Crystal record: Lu4SnGe3O14 (R-3m)

This crystal was derived from Lu2Sn2O7 (Fd-3m) by replacing 75% of the Sn by Ge in an ordered pattern.

r2SCAN: meta-GGA DFT (VASP), gave the structure
HSE06: hybrid DFT (VASP), at the r2SCAN geometry
PBEsol: plane-wave DFT (VASP), relaxed for itself
TASK: meta-GGA DFT (GPAW), at the r2SCAN geometry

Computing times, on virtual CPUs of a shared AMD EPYC server
Method | k-points | One run
r2SCAN (VASP) | 3×3×3 | not given
PBEsol (VASP) | 3×3×3 | not given
TASK (GPAW) | 3×3×3 | 11 min on 6 CPUs
HSE06 (VASP) | 2×2×2 | not given
One run is the wall time to compute the 22-atom cell from scratch, at fixed geometry with those k-points, plus any analysis of its bands, orbitals and charges, which differs between methods.

Optical values are for the mean permittivity over polarisations, from direct transitions, broadened by 0.1 eV or more, and lack excitons, local fields and phonons. They have a k-mesh of their own (6×6×6), which can leave them a few per cent off. For HSE06 they come from the transitions of r2SCAN, all moved by the difference between the direct gaps, which can jump by a few tenths of an eV where that gap changes its k-point or its bands. The onset of absorption is not the band gap. In tests on known crystals, it was typically 23% too low in PBEsol and 8% too low in r2SCAN, but 9% too high with the hybrid HSE06. In tests on transparent crystals, the index at 589 nm was typically 11% too high in PBEsol and 6% too high in r2SCAN, and 3 or 4% off with the hybrid HSE06. In tests on known crystals, the index and extinction at 193 nm were typically 0.1 off, and at times 0.6. A method whose gap is too narrow can find absorption in a crystal that is really transparent at that wavelength.

Trigonal, R-3m (No. 166, hexagonal axes), with a = 7.042 Å, c = 17.260 Å
O 6c (0, 0, 0.3759), 18h (0.2924, 0.1462, 0.0577), 18h (0.1353, 0.2705, 0.1877)
Ge 9d (0, 1/2, 1/2)
Sn 3a (0, 0, 0)
Lu 9e (0, 1/2, 0), 3b (0, 0, 1/2)

Lu has 8 O at 2.14 to 2.54 Å; Sn has 6 O at 2.04 Å; Ge has 6 O at 1.90 to 1.91 Å.

Its r2SCAN energy of mixing from Lu2Sn2O7 and Lu2Ge2O7 in the Fd-3m structure is +3 meV/atom.

Property | r2SCAN | HSE06 | PBEsol | TASK
Band gap (eV) | 3.79 | 4.96 | 3.04 | 4.66
Formation energy (eV/atom) | −2.864 | n/a | −2.697 | n/a
Volume per atom (Å³) | 11.23 | n/a | 11.19 | n/a
Onset of strong absorption (10 per μm), in eV | 5.43 | 6.38 | 4.68 | n/a
Reflectance at 589 nm (%) | 11.8 | 10.5 | 14.0 | n/a
Refractive index at 589 nm | 2.05 | 1.96 | 2.20 | n/a
Extinction coefficient at 193 nm | 0.44 | 0.16 | 0.81 | n/a

In r2SCAN the gap is indirect; the valence edge is mainly O p; the conduction edge is mainly Ge s and O s.